Rb2MnHgCl6 (Fm-3m)

The starting structure is a calculated one from the Alexandria database (agm004932023).

The geometry is from r2SCAN (our DFT code, 500 eV cutoff) under symmetry constraints. Values from the hybrid HSE06 (our DFT code) and PBEsol (our DFT code) follow a separate relaxation.

Computing times, on virtual CPUs of a shared Intel Xeon server
Method | k-points | One run
r2SCAN (our DFT code) | 5×5×5 | 2.1 min on 2 CPUs
r2SCAN (VASP) | 5×5×5 | not given
PBEsol (our DFT code) | 5×5×5 | 79 s on 1 CPU
r2SCAN+rVV10 (our DFT code) | 5×5×5 | 67 s on 1 CPU
HSE06 (our DFT code) | 5×5×5 | 2.5 min on 8 CPUs
HISS (our DFT code) | 2×2×2 | 1.9 min on 1 CPU
PBEsol+DMFT (w2dynamics) | 6×6×6 | not given
One run is the wall time to compute the 10-atom cell from scratch, at fixed geometry with those k-points, plus any analysis of its bands, orbitals and charges, which differs between methods. Semilocal runs correct the energies, forces and stresses of HISS (our DFT code) for a coarse k-mesh, and a single run's time leaves them out. DMFT's k-points and times are for primitive cells, which can have fewer atoms, and one run covers its bands and all the iterations of its loop.

Spin-orbit coupling is left out of the properties listed below, though the crystal holds Hg. The formation energy's elemental references include antiferromagnetic fcc Mn. Bulk Rb2MnHgCl6 was computed with parallel spins. At its relaxed geometry under PBEsol, the lower of two antiparallel starts ends about 80 meV per magnetic atom lower, so the moment, gap and stability given are not the ground state's.

{"space_group": "Fm-3m (No. 225)", "abc_angstrom": [10.324, 10.324, 10.324], "angles": [90, 90, 90], "sites": [["Cl", "24e", 0, 0, 0.2576], ["Mn", "4b", 0, 0, 0.5], ["Rb", "8c", 0.25, 0.25, 0.25], ["Hg", "4a", 0, 0, 0]]}

Mn has 6 Cl at 2.50 Å; Hg has 6 Cl at 2.66 Å.

Property | Method and value
Band gap (eV) | r2SCAN gives 0.46, HSE06 gives 1.53, PBEsol gives 0.00
Formation energy (eV/atom) | r2SCAN gives −1.651, HSE06 gives −1.538, PBEsol gives −1.347
Spin moment per atom (μB) | r2SCAN gives 0.50, HSE06 gives 0.50, PBEsol gives 0.50
Volume per atom (Å³) | r2SCAN gives 27.51, HSE06 gives 27.98, PBEsol gives 26.59
Bulk modulus (GPa) | PBEsol gives 36
Harmonic-mean electron mass (m_e) | r2SCAN gives 0.278

In r2SCAN the valence edge is mainly Cl p and Mn d. The hybrid HISS in our DFT code disagrees on the band gap, giving 2.15 eV. Dynamical mean-field theory (PBEsol+DMFT in w2dynamics; U = 6.8 eV and J = 0.76 eV on Mn d; a static U of 4 eV on Cl p) describes the paramagnet at 600 K. Such results depend on U and J, and a gap is typically 0.6 eV off. The paramagnet is an insulator, whose states are 28% Mn d just below the gap and 1% just above. It has a gap of about 1.5 eV and unscreened d moments of up to 4.8 μB.

At 0 K, PBEsol finds it unstable in this magnetic order.